Relaxed structures: Cr2TiS4

A uniaxial stress strained Cr2TiS4 along [001]. Positive strain is tensile. Indices refer to the conventional cell of the ordered crystal (C2/m). The atoms and the rest of the lattice relaxed, so that the only stress is the imposed one.

Cr2TiS4 (C2/m), -2% uniaxial strain along [001], spin-polarized, relaxed in PBEsol:
{"group": "C2/m", "cell": {"a": 12.56, "b": 3.384, "c": 5.863, "beta": 117.32}, "sites": [["Cr", "4i", 0.2449, 0.5, 0.7548], ["S", "4i", 0.1289, 0, 0.7978], ["S", "4i", 0.1313, 0.5, 0.3003], ["Ti", "2a", 0, 0, 0]]}

Cr2TiS4 (C2/m), -1% uniaxial strain along [001], spin-polarized, relaxed in PBEsol:
{"group": "C2/m", "cell": {"a": 12.561, "b": 3.378, "c": 5.923, "beta": 117.73}, "sites": [["Cr", "4i", 0.2443, 0.5, 0.7547], ["S", "4i", 0.1286, 0, 0.7993], ["S", "4i", 0.1318, 0.5, 0.3006], ["Ti", "2a", 0, 0, 0]]}

Cr2TiS4 (C2/m), +1% uniaxial strain along [001], spin-polarized, relaxed in PBEsol:
{"group": "C2/m", "cell": {"a": 12.554, "b": 3.371, "c": 6.043, "beta": 118.53}, "sites": [["Cr", "4i", 0.2432, 0.5, 0.7547], ["S", "4i", 0.128, 0, 0.8022], ["S", "4i", 0.1327, 0.5, 0.3009], ["Ti", "2a", 0, 0, 0]]}

Cr2TiS4 (C2/m), +2% uniaxial strain along [001], spin-polarized, relaxed in PBEsol:
{"group": "C2/m", "cell": {"a": 12.562, "b": 3.366, "c": 6.102, "beta": 118.9}, "sites": [["Cr", "4i", 0.2424, 0.5, 0.7545], ["S", "4i", 0.1278, 0, 0.8038], ["S", "4i", 0.1332, 0.5, 0.3008], ["Ti", "2a", 0, 0, 0]]}

Cr2TiS4 (C2/m), +2% uniaxial strain along [001], other dimensions held, spin-polarized, relaxed in PBEsol:
{"group": "C2/m", "cell": {"a": 12.613, "b": 3.375, "c": 6.102, "beta": 118.61}, "sites": [["Cr", "4i", 0.2428, 0.5, 0.7545], ["S", "4i", 0.1287, 0, 0.8055], ["S", "4i", 0.1331, 0.5, 0.3005], ["Ti", "2a", 0, 0, 0]]}
